Relaxed structures: Mg2Si

In Mg2Si, every Mg atom was replaced by Ca or Pb. Each began in the structure of Mg2Si, and the atoms and the lattice relaxed within its symmetry.

Mg2Si (Fm-3m), relaxed in LDA (SIESTA):
{"group": "Fm-3m", "cell": {"a": 6.298}, "sites": [["Mg", "8c", 0.25, 0.25, 0.25], ["Si", "4a", 0, 0, 0]]}

Ca2Si (Fm-3m), relaxed in SCAN (GPAW):
{"group": "Fm-3m", "cell": {"a": 7.151}, "sites": [["Ca", "8c", 0.25, 0.25, 0.25], ["Si", "4a", 0, 0, 0]]}

Pb2Si (Fm-3m), relaxed in SCAN (GPAW):
{"group": "Fm-3m", "cell": {"a": 7.014}, "sites": [["Pb", "8c", 0.25, 0.25, 0.25], ["Si", "4a", 0, 0, 0]]}

Pb2Si (Fm-3m), relaxed in LDA (SIESTA):
{"group": "Fm-3m", "cell": {"a": 6.951}, "sites": [["Pb", "8c", 0.25, 0.25, 0.25], ["Si", "4a", 0, 0, 0]]}
